Relaxed structures: BaPbZr2O6

A uniaxial stress strained BaPbZr2O6 along [001]. Positive strain is tensile. The atoms and the rest of the lattice relaxed, so that the only stress is the imposed one.

BaPbZr2O6 (P4/mmm), -1.6% uniaxial strain along [001], relaxed in PBEsol (Quantum ESPRESSO):
{"group": "P4/mmm", "cell": {"a": 4.179, "c": 8.189}, "sites": [["Ba", "1c", 0.5, 0.5, 0], ["O", "1a", 0, 0, 0], ["O", "1b", 0, 0, 0.5], ["O", "4i", 0, 0.5, 0.2513], ["Pb", "1d", 0.5, 0.5, 0.5], ["Zr", "2g", 0, 0, 0.2524]]}

BaPbZr2O6 (P4/mmm), -0.8% uniaxial strain along [001], relaxed in PBEsol (Quantum ESPRESSO):
{"group": "P4/mmm", "cell": {"a": 4.171, "c": 8.256}, "sites": [["Ba", "1c", 0.5, 0.5, 0], ["O", "1a", 0, 0, 0], ["O", "1b", 0, 0, 0.5], ["O", "4i", 0, 0.5, 0.2512], ["Pb", "1d", 0.5, 0.5, 0.5], ["Zr", "2g", 0, 0, 0.2524]]}

BaPbZr2O6 (P4/mmm), +0.8% uniaxial strain along [001], relaxed in PBEsol (Quantum ESPRESSO):
{"group": "P4/mmm", "cell": {"a": 4.157, "c": 8.389}, "sites": [["Ba", "1c", 0.5, 0.5, 0], ["O", "1a", 0, 0, 0], ["O", "1b", 0, 0, 0.5], ["O", "4i", 0, 0.5, 0.2511], ["Pb", "1d", 0.5, 0.5, 0.5], ["Zr", "2g", 0, 0, 0.2525]]}

BaPbZr2O6 (P4/mmm), +1.6% uniaxial strain along [001], relaxed in PBEsol (Quantum ESPRESSO):
{"group": "P4/mmm", "cell": {"a": 4.15, "c": 8.456}, "sites": [["Ba", "1c", 0.5, 0.5, 0], ["O", "1a", 0, 0, 0], ["O", "1b", 0, 0, 0.5], ["O", "4i", 0, 0.5, 0.251], ["Pb", "1d", 0.5, 0.5, 0.5], ["Zr", "2g", 0, 0, 0.2525]]}

BaPbZr2O6 (P4/mmm), +1.6% uniaxial strain along [001], other dimensions held, relaxed in PBEsol (Quantum ESPRESSO):
{"group": "P4/mmm", "cell": {"a": 4.164, "c": 8.456}, "sites": [["Ba", "1c", 0.5, 0.5, 0], ["O", "1a", 0, 0, 0], ["O", "1b", 0, 0, 0.5], ["O", "4i", 0, 0.5, 0.251], ["Pb", "1d", 0.5, 0.5, 0.5], ["Zr", "2g", 0, 0, 0.2526]]}
